Computed properties of Ti2MoCo6Al3 (P4/mmm)

The starting structure is that of TiCo2Al (P4/mmm), with 1/3 of the Ti replaced by Mo in one ordered arrangement.

We optimised the atoms and lattice with plane-wave PBEsol in VASP, keeping the symmetry. We then ran r2SCAN (GPAW) and mBEEF (VASP) on the result. For comparison we relaxed it with the machine-learned potential MACE-MPA-0.

Computing times, on virtual CPUs of a shared Intel Xeon server
Method | k-points | One run
PBEsol (VASP) | 12×12×2 | not given
r2SCAN (GPAW) | 12×12×2 | 30 min on 8 CPUs
mBEEF (VASP) | 12×12×2 | not given
MACE-MPA-0 | n/a | under 1 s on 1 CPU
PBEsol+DMFT (w2dynamics) | 12×12×2 | not given
One run is the wall time to compute the 12-atom cell from scratch, at fixed geometry with those k-points, plus any analysis of its bands, orbitals and charges, which differs between methods. DMFT's k-points and times are for primitive cells, which can have fewer atoms, and one run covers its bands and all the iterations of its loop.

mBEEF is a meta-GGA that was fitted to molecules, solids and adsorption together. The density of states is a broadened average over interpolated bands, and can be 20% or more from the value at the Fermi level itself. The spins were started parallel, and another order may lie lower.

The crystal is tetragonal (P4/mmm). Its primitive cell in POSCAR format:
Ti2MoCo6Al3
1.0
2.8292 0 0
0 2.8292 0
0 0 17.9065
Al Ti Co Mo
3 2 6 1
Direct
0 0 0.6721
0 0 0
0 0 0.3279
0 0 0.8362
0 0 0.1638
0.5 0.5 0.7559
0.5 0.5 0.9174
0.5 0.5 0.0826
0.5 0.5 0.2441
0.5 0.5 0.4062
0.5 0.5 0.5938
0 0 0.5

At 0 K, MACE-MPA-0 finds no imaginary vibration in a supercell of 48 atoms.

Property | Method and value
Formation energy (eV/atom) | PBEsol gives −0.454, MACE-MPA-0 gives −0.432
Spin moment per atom (μB) | PBEsol gives 0.13, r2SCAN gives 0.38, mBEEF gives 0.41
Volume per atom (Å³) | PBEsol gives 11.94, MACE-MPA-0 gives 12.41
Bulk modulus (GPa) | MACE-MPA-0 gives 185
Density of states within 0.4 eV of E_F (states/eV per atom) | PBEsol gives 0.77, r2SCAN gives 0.46, mBEEF gives 0.45

It has no band gap in PBEsol, and the states at the Fermi level are mainly Co d. With 16×16×3 k-points in place of 12×12×2, PBEsol converged to another spin state. The force field EAM has no result, as it relaxes the crystal to another structure. Dynamical mean-field theory (PBEsol+DMFT in w2dynamics; U = 7.3 eV and J = 0.88 eV on Co d; U = 3.2 eV and J = 0.53 eV on Mo d; U = 3.7 eV and J = 0.57 eV on Ti d) describes the paramagnet at 600 K. Such results depend on U and J. The paramagnet is a Fermi liquid. It has a mass enhancement of 1.5 and no large unscreened d moment.